Relaxed structures: AlB3P4

A uniaxial stress strained AlB3P4 along [111]. Positive strain is tensile. The atoms and the rest of the lattice relaxed, so that the only stress is the imposed one.

AlB3P4 (P-43m), +0.5% uniaxial strain along [111], relaxed in PBEsol (VASP):
{"group": "R3m", "cell": {"a": 6.759, "c": 8.331}, "sites": [["Al", "3a", 0, 0, 0.9992], ["B", "9b", 0.0001, 0.5, 0], ["P", "3a", 0, 0, 0.7311], ["P", "9b", 0.1791, 0.3583, 0.0899]]}

AlB3P4 (P-43m), +1% uniaxial strain along [111], relaxed in PBEsol (VASP):
{"group": "R3m", "cell": {"a": 6.754, "c": 8.372}, "sites": [["Al", "3a", 0, 0, 0.9984], ["B", "9b", 0.0002, 0.5001, 0], ["P", "3a", 0, 0, 0.7311], ["P", "9b", 0.179, 0.358, 0.0902]]}

AlB3P4 (P-43m), +1.5% uniaxial strain along [111], relaxed in PBEsol (VASP):
{"group": "R3m", "cell": {"a": 6.749, "c": 8.414}, "sites": [["Al", "3a", 0, 0, 0.9977], ["B", "9b", 0.0002, 0.5001, 0], ["P", "3a", 0, 0, 0.7311], ["P", "9b", 0.1789, 0.3578, 0.0904]]}

AlB3P4 (P-43m), +1.5% uniaxial strain along [111], other dimensions held, relaxed in PBEsol (VASP):
{"group": "R3m", "cell": {"a": 6.768, "c": 8.414}, "sites": [["Al", "3a", 0, 0, 0.9981], ["B", "9b", 0.0002, 0.5001, 0], ["P", "3a", 0, 0, 0.7312], ["P", "9b", 0.1789, 0.3578, 0.0902]]}
